Orthorhombic BaMnIn4O8 from first principles

The starting structure is that of BaCaGa4O8 (Imm2), with Ca replaced by Mn, and Ga replaced by In.

Method
VASP relaxed the atoms and the lattice in PBE+U, with PBE PAW potentials (O, Mn_pv, In_d, Ba_sv_GW), a 520 eV cutoff, Gaussian smearing of 0.05 eV, U = 3.9 eV on Mn d and 5×5×5 k-points along the computed cell's own vectors. r2SCAN was run once at that geometry, with no U, from the same starting spins. The spins are collinear and spin–orbit coupling is left out, so no moment has an orbital part. An atom's moment is the part within a sphere round it, so the atoms' moments needn't add up to the cell's. In a test, such moments on V to Ni lay typically 0.2 to 0.4 μB from measured ordered moments. In a test, a search of spin orders like the one below ended with antiparallel spins for three in four known antiferromagnets, and with parallel ones for seven in eight ferromagnets.

Computing times, on virtual CPUs of a shared server
Method | k-points | Work | Runs | Total CPU time
PBE+U (VASP) | 5×5×5 | 1 cell of 14 atoms, relaxed | 6 | 6.5 h
r2SCAN (VASP) | 5×5×5 | 1 cell of 14 atoms, fixed geometry | 1 | 38 min
A total includes any relaxation, mostly from another method's geometry, and further runs for band edges, spin states, other properties or references, whose cells and meshes can differ.

A machine-learned potential finds that the relaxed structure, once disturbed, distorts and gains about 20 meV per atom or more. The PBE+U formation energy is against the pure elements, each relaxed by the same method but with no U on Mn. It includes the fitted corrections of Wang et al. (2021) that the Materials Project uses: −0.687 eV for each O and −1.668 eV for each Mn. In a test on known compounds, such values lay typically 0.05 eV per atom from measured enthalpies, and over 0.18 in one case of ten. It doesn't show whether the crystal is stable against other compounds.

Structure
The crystal is orthorhombic (Imm2). Its 14-atom cell in extended XYZ format, in Å:
14
Lattice="-4.1505 4.9731 2.7996 4.1505 -4.9731 2.7996 4.1505 4.9731 -2.7996" pbc="T T T"
O 2.476 1.449 0.478
O 1.675 3.524 3.277
O 2.78 4.973 0.49
O 1.371 0 3.29
O -1.675 3.524 3.277
O 5.825 1.449 0.478
O 0 3.349 0.764
O 0 6.597 0.764
Mn 0 4.973 2.349
In 1.828 6.638 -0.248
In 1.828 3.308 -0.248
In 2.323 -1.665 2.552
In 2.323 1.665 2.552
Ba 0 0 5.532

Spin moments in μB, in the same order of atoms:
PBE+U: 0.01 0.01 0.00 0.00 0.01 0.01 0.01 0.01 4.66 0.01 0.01 0.01 0.01 0.00
r2SCAN: 0.01 0.01 0.00 0.00 0.01 0.01 0.02 0.02 4.59 0.01 0.01 0.01 0.01 0.00

Results
Property | Method and value
Net spin moment of the 14-atom cell | PBE+U gives 5.00 μB, r2SCAN gives 5.00 μB
Formation energy | PBE+U gives −1.959 eV/atom
Volume | PBE+U gives 16.51 Å³ per atom

In PBE+U the state given has parallel spins, and a gap at the computed k-points. Its spins started with sizes of 5 μB on Mn. The crystal was first relaxed from a start with parallel spins, and two other patterns of signs were then tried at that geometry. The first state is the one given. The nearest other had antiparallel spins that cancel, and lay within 1 meV per atom of Mn of it, above or below. So small a difference leaves the true order open. The relaxation kept the symmetry of the atoms and their starting spins. Any distortions of under 0.02 Å were then averaged out.